Relaxed structures: MgTi5N6

In MgTi5N6, one Ti atom in 15 (site 3 of 3) was replaced by Zr, Mo or W. All runs used one cell of 36 atoms, in which the atoms and the lattice relaxed.

Zr substituting for Ti (site 3 of 3) in MgTi5N6 (C2/m), 1 in 15, relaxed in r2SCAN:
36
Lattice="-0.8629 -4.5181 -4.9184 -0.8629 4.5181 -4.9184 6.9693 0 -4.9148" pbc="T T T"
Ti 4.345 -1.458 -12.292
Ti 4.369 1.477 -12.284
N 5.236 -0.002 -11.059
N 0.05 -0.041 -11.029
Ti 0.897 -1.484 -9.862
Ti 6.075 1.5 -9.869
Ti 6.094 -1.484 -9.807
Mg 3.496 0.004 -9.834
Ti 0.916 1.5 -9.8
Mg 6.097 4.515 -9.824
N 1.809 -3.007 -8.609
N -0.877 -1.475 -8.615
N 4.362 -1.515 -8.587
N 1.755 -0.002 -8.61
N -0.855 1.517 -8.589
N 4.364 1.515 -8.583
N 1.764 3.004 -8.58
Ti 2.647 -1.458 -7.377
Ti 0.011 0.038 -7.377
Ti 5.207 -0.025 -7.376
Ti 2.622 1.476 -7.384
Ti 0.011 2.998 -7.377
Ti 2.647 4.493 -7.374
N 3.49 -3.003 -6.167
N 6.09 -1.514 -6.17
N 0.877 1.517 -6.165
N 3.492 3.003 -6.163
N 0.899 -1.475 -6.139
N 3.5 0 -6.138
N 6.045 1.511 -6.142
Ti 4.359 -1.505 -4.916
Mg 1.757 -0.003 -4.927
Ti 4.359 1.492 -4.916
N -0.028 -0.041 -3.725
N 5.217 0 -3.694
Zr 0.874 1.482 -2.459

Zr substituting for Ti (site 3 of 3) in MgTi5N6 (C2/m), 1 in 15, relaxed in PBEsol:
36
Lattice="-0.8579 -4.4907 -4.8897 -0.8579 4.4907 -4.8897 6.9284 0 -4.8861" pbc="T T T"
Ti 4.321 -1.453 -12.223
Ti 4.343 1.47 -12.215
N 0.053 -0.042 -10.964
N 5.207 -0.001 -10.997
Ti 0.892 -1.48 -9.8
Ti 6.058 -1.48 -9.754
Mg 3.475 0.004 -9.777
Ti 6.043 1.492 -9.807
Ti 0.907 1.492 -9.747
N 1.801 -2.988 -8.558
N -0.873 -1.465 -8.567
N 1.743 -0.001 -8.557
N 4.338 -1.507 -8.537
N -0.85 1.508 -8.539
N 4.339 1.507 -8.534
N 1.754 2.984 -8.53
Ti 2.629 -1.453 -7.331
Ti 0.011 0.034 -7.334
Ti 5.178 -0.022 -7.334
Ti 2.608 1.47 -7.339
Ti 0.011 2.982 -7.334
Ti 2.63 4.469 -7.33
N 3.469 -2.984 -6.131
N 0.895 -1.465 -6.101
N 6.054 -1.507 -6.135
N 3.48 0.001 -6.103
N 0.871 1.508 -6.129
N 6.007 1.503 -6.106
N 3.47 2.984 -6.128
Ti 4.333 -1.495 -4.887
Mg 1.748 -0.001 -4.895
Mg 6.918 -0.001 -4.88
Ti 4.333 1.486 -4.887
N -0.031 -0.042 -3.704
N 5.186 0.001 -3.672
Zr 0.869 1.473 -2.444

Mo substituting for Ti (site 3 of 3) in MgTi5N6 (C2/m), 1 in 15, relaxed in r2SCAN:
36
Lattice="-0.8569 -4.4934 -4.9027 -0.8569 4.4934 -4.9027 6.9217 0 -4.8993" pbc="T T T"
Ti 4.357 -1.469 -12.277
Ti 4.33 1.477 -12.265
N 0.038 -0.044 -10.974
N 5.209 -0.001 -11.023
Ti 0.855 -1.515 -9.76
Mg 3.472 -0.012 -9.803
N 1.79 -2.992 -8.601
N -0.877 -1.471 -8.578
N 1.735 -0.001 -8.584
N -0.845 1.51 -8.555
N 4.346 1.505 -8.557
N 1.74 2.988 -8.555
N 4.329 4.488 -8.566
N 4.341 -1.506 -8.542
Ti 2.571 -4.47 -7.352
Ti 0.011 0.002 -7.353
Ti 5.229 0.023 -7.351
Ti 2.587 -1.469 -7.33
Ti 2.614 1.477 -7.341
N 0.868 1.51 -6.152
N 3.46 2.988 -6.161
N 3.455 -2.988 -6.147
N 0.899 -1.471 -6.129
N 6.061 -1.506 -6.149
N 3.472 -0.005 -6.138
N 6.011 1.502 -6.102
Ti 1.728 -2.999 -4.905
Ti -0.833 -1.515 -4.947
Ti 4.329 -1.487 -4.9
Mg 1.743 0 -4.907
Mg 6.915 0 -4.894
Ti -0.849 1.494 -4.899
Ti 4.329 1.476 -4.9
N -0.016 -0.044 -3.733
Ti 0.868 -1.433 -2.451
Mo 0.868 1.467 -2.451

Mo substituting for Ti (site 3 of 3) in MgTi5N6 (C2/m), 1 in 15, relaxed in PBEsol:
36
Lattice="-0.8527 -4.4675 -4.874 -0.8527 4.4675 -4.874 6.8786 0 -4.869" pbc="T T T"
Mg 5.166 -0.001 -14.609
Ti 4.325 -1.463 -12.196
Ti 4.304 1.467 -12.188
N 5.176 -0.001 -10.957
N 0.031 -0.036 -10.917
Ti 0.853 -1.501 -9.711
Mg 3.449 -0.009 -9.745
N 1.769 -2.975 -8.545
N -0.869 -1.467 -8.526
N 4.315 -1.496 -8.493
N 1.722 -0.001 -8.533
N -0.841 1.501 -8.505
N 4.318 1.497 -8.505
N 1.729 2.971 -8.505
N 4.299 4.462 -8.516
Ti 2.561 -4.449 -7.309
Ti 2.573 -1.463 -7.293
Ti 0.01 0.001 -7.31
Ti 5.19 0.019 -7.306
Ti 2.594 1.467 -7.301
N 3.432 -2.971 -6.11
N 0.888 -1.467 -6.095
N 6.021 -1.497 -6.111
N 3.452 -0.006 -6.1
N 0.86 1.501 -6.116
N 5.981 1.493 -6.07
N 3.436 2.971 -6.123
Ti 1.718 -2.982 -4.874
Ti -0.834 -1.501 -4.909
Ti 4.302 -1.481 -4.871
Mg 1.732 -0.001 -4.88
Ti -0.847 1.486 -4.872
Ti 4.302 1.47 -4.871
N -0.012 -0.036 -3.703
Ti 0.862 -1.434 -2.436
Mo 0.862 1.465 -2.436

W substituting for Ti (site 3 of 3) in MgTi5N6 (C2/m), 1 in 15, relaxed in r2SCAN:
36
Lattice="-0.8571 -4.4946 -4.9039 -0.8571 4.4946 -4.9039 6.9176 0 -4.8996" pbc="T T T"
Mg 5.195 -0.011 -14.684
Ti 4.327 -1.46 -12.265
Ti 4.328 1.473 -12.26
N 5.18 -2.99 -11.016
N 0.017 -0.025 -10.978
N 5.201 0 -11.022
Mg 3.469 -0.005 -9.805
Ti 0.878 1.494 -9.801
N 1.758 -2.99 -8.594
N -0.863 -1.494 -8.555
N 1.737 0 -8.588
N -0.848 1.505 -8.558
N 4.342 1.507 -8.556
N 1.738 2.991 -8.561
N 4.328 4.49 -8.571
N 4.335 -1.504 -8.547
Ti 0.01 0.026 -7.355
Ti 2.611 -1.46 -7.345
Ti 5.223 0.02 -7.348
Ti 2.61 1.473 -7.349
N 0.883 -1.494 -6.156
N 0.868 1.505 -6.153
N 3.46 2.991 -6.159
N 3.453 -2.988 -6.15
N 6.057 -1.504 -6.145
N 3.467 -0.004 -6.135
Ti -0.843 -1.498 -4.911
Ti 4.326 -1.49 -4.901
Mg 1.743 -0.011 -4.925
Ti -0.858 1.494 -4.909
Ti 4.326 1.47 -4.901
Ti 1.72 2.996 -4.895
N 0.003 -0.025 -3.733
Ti 0.867 -1.441 -2.451
Ti 3.429 0.02 -2.454
W 0.867 1.437 -2.451

W substituting for Ti (site 3 of 3) in MgTi5N6 (C2/m), 1 in 15, relaxed in PBEsol:
36
Lattice="-0.853 -4.4694 -4.8751 -0.853 4.4694 -4.8751 6.877 0 -4.8694" pbc="T T T"
Mg 5.161 -0.01 -14.596
Ti 4.301 -1.455 -12.187
Ti 4.303 1.465 -12.184
N 5.151 -2.975 -10.954
N 5.17 -0.001 -10.957
N 0.014 -0.021 -10.921
Ti 6.021 1.486 -9.752
Mg 3.447 -0.003 -9.746
Ti 0.873 1.486 -9.741
N 1.744 -2.975 -8.539
N -0.857 -1.486 -8.506
N 4.31 -1.495 -8.497
N 1.724 -0.001 -8.536
N -0.844 1.497 -8.508
N 4.316 1.498 -8.505
N 1.728 2.974 -8.51
N 4.299 4.465 -8.52
Ti 2.594 -1.455 -7.306
Ti 0.009 0.024 -7.312
Ti 5.183 0.013 -7.305
Ti 2.591 1.465 -7.309
N 3.432 -2.971 -6.113
N 0.874 -1.486 -6.117
N 6.019 -1.495 -6.108
N 3.449 -0.004 -6.097
N 0.862 1.497 -6.116
N 3.437 2.975 -6.12
Ti -0.841 -1.485 -4.878
Ti 4.3 -1.484 -4.871
Mg 1.734 -0.01 -4.897
Ti 4.3 1.466 -4.871
Ti 1.712 2.984 -4.871
N 0.004 -0.021 -3.703
Ti 0.862 -1.444 -2.437
Ti 3.417 0.013 -2.438
W 0.862 1.44 -2.437
